Computed properties of TaMn4Os (F-43m)

This crystal was built from TaMn4Ru (F-43m) by replacing Ru by Os.

Our DFT code relaxed the cell in r2SCAN, with our DFT code's soft PAW datasets, plane waves to 500 eV, Gaussian smearing of 0.1 eV. That geometry also served for RPA@r2SCAN (VASP). A copy was also relaxed with the hybrid HSE06 (our DFT code) and PBEsol (our DFT code).

Computing times, on virtual CPUs of a shared AMD EPYC server
Method | k-points | One run
r2SCAN (our DFT code) | 10×10×10 | 39 s on 1 CPU
PBEsol (our DFT code) | 10×10×10 | 21 s on 1 CPU
r2SCAN+rVV10 (our DFT code) | 10×10×10 | 26 s on 1 CPU
MS0 (VASP) | 10×10×10 | not given
HSE06 (our DFT code) | 8×8×8 | 42 s on 4 CPUs
RPA@r2SCAN (VASP) | n/a | not given
PBEsol+DMFT (w2dynamics) | 16×16×16 | not given
One run is the wall time to compute the 6-atom cell from scratch, at fixed geometry with those k-points, plus any analysis of its bands, orbitals and charges, which differs between methods. The RPA's time for a cell covers about twenty starts of its program, on the primitive cell and several k-meshes, which count as one run. DMFT's k-points and times are for primitive cells, which can have fewer atoms, and one run covers its bands and all the iterations of its loop.

The properties listed below are for a state with no moment on Mn. The formation energy's elemental references include antiferromagnetic fcc Mn. The RPA's numerical error is about 5 meV per atom in a crystal with a clear gap and 15 in one without, or at times three times that, so it doesn't resolve smaller differences. Its formation energies count from magnetic elements whose own energies can be 0.1 to 0.2 eV per atom off. HSE06 tends to make a metal's bands too wide and its moments too large, so a GGA is often nearer to measurement. The density of states is a broadened average over interpolated bands, and can be 20% or more from the value at the Fermi level itself.

The crystal is cubic, F-43m (No. 216), with a = 6.630 Å. Its sites are Mn 16e (0.126, 0.126, 0.626); Os 4c (1/4, 1/4, 1/4); Ta 4a (0, 0, 0).

Property | r2SCAN | HSE06 | PBEsol | RPA@r2SCAN
Formation energy (eV/atom) | 0.131 | n/a | −0.188 | −0.133
Volume per atom (Å³) | 12.14 | 12.04 | 12.01 | n/a
Bulk modulus (GPa) | n/a | 306 | 319 | n/a
Density of states at E_F (states/eV per atom) | 0.88 | 0.49 | 0.95 | n/a
Shear modulus (GPa) | n/a | 127 | 150 | n/a
Debye temperature from elasticity (K) | n/a | 444 | 481 | n/a

It has no band gap in r2SCAN, and the states at the Fermi level are mainly Mn d. It has none in HSE06 either. Dynamical mean-field theory (PBEsol+DMFT in w2dynamics; U = 6 eV and J = 0.76 eV on Mn d) describes the paramagnet at 600 K. Such results depend on U and J. The paramagnet is a Fermi liquid. It has a mass enhancement of 1.4 and no large unscreened d moment.

At 0 K, r2SCAN finds no imaginary vibration at the zone centre. In r2SCAN it is unstable against its elements.